MnFe5PtNi (Amm2)

MnFe5PtNi was modelled from MnFe5PtPd (Amm2; itself made from Fe3Pt by substitution) by replacing Pd by Ni.

PBEsol: plane-wave DFT (VASP), gave the structure
MACE-MPA-0: machine-learned potential, relaxed for itself
r2SCAN: meta-GGA DFT (GPAW), at the PBEsol geometry
GAM: plane-wave DFT (VASP), relaxed for itself

Computing times, on virtual CPUs of a shared Intel Xeon server
Method | k-points | One run
PBEsol (VASP) | 11×6×6 | not given
GAM (VASP) | 11×6×6 | not given
r2SCAN (GPAW) | 11×6×6 | 16 min on 8 CPUs
MACE-MPA-0 | n/a | under 1 s on 1 CPU
PBEsol+DMFT (w2dynamics) | 12×6×6 | not given
One run is the wall time to compute the 8-atom cell from scratch, at fixed geometry with those k-points, plus any analysis of its bands, orbitals and charges, which differs between methods. DMFT's k-points and times are for primitive cells, which can have fewer atoms, and one run covers its bands and all the iterations of its loop.

The formation energy's elemental references include antiferromagnetic fcc Mn. GAM is a nonseparable gradient functional of the Minnesota family, made for molecules, including those with transition metals. The density of states is a broadened average over interpolated bands, and can be 20% or more from the value at the Fermi level itself. Bulk MnFe5PtNi was computed with parallel spins. At its relaxed geometry under PBEsol, the lower of two antiparallel starts ends about 40 meV per magnetic atom higher, and no other order was tried.

The crystal is orthorhombic, Amm2 (No. 38), with a = 2.888 Å, b = 8.169 Å, c = 8.093 Å. Its sites are Mn 2b (1/2, 0, 0.761); Fe 4e (1/2, 0.260, 0.500), 4d (0, 0.244, 0.249), 2b (1/2, 0, 0.240); Ni 2a (0, 0, 0.001); Pt 2a (0, 0, 0.500).

Property | PBEsol | MACE-MPA-0 | r2SCAN | GAM
Formation energy (eV/atom) | 0.035 | −0.009 | n/a | −0.093
Spin moment per atom (μB) | 2.19 | n/a | 2.37 | 2.43
Volume per atom (Å³) | 11.93 | 12.58 | n/a | 13.02
Bulk modulus (GPa) | n/a | 171 | n/a | n/a
Density of states at E_F (states/eV per atom) | 0.97 | n/a | 0.48 | 0.77

It has no band gap in PBEsol. Dynamical mean-field theory (PBEsol+DMFT in w2dynamics; U = 6.6 eV and J = 0.82 eV on Fe d; U = 6 eV and J = 0.76 eV on Mn d; U = 8.5 eV and J = 0.93 eV on Ni d) describes the paramagnet at 600 K. Such results depend on U and J. The paramagnet is a bad metal, in which d electrons of Mn and Fe scatter too strongly to form quasiparticles, so it has no mass enhancement. It has unscreened d moments of up to 3.3 μB.

At 0 K, MACE-MPA-0 finds it unstable, with imaginary vibration in a supercell of 16 atoms (down to 49i cm⁻¹). In PBEsol it is unstable against its elements.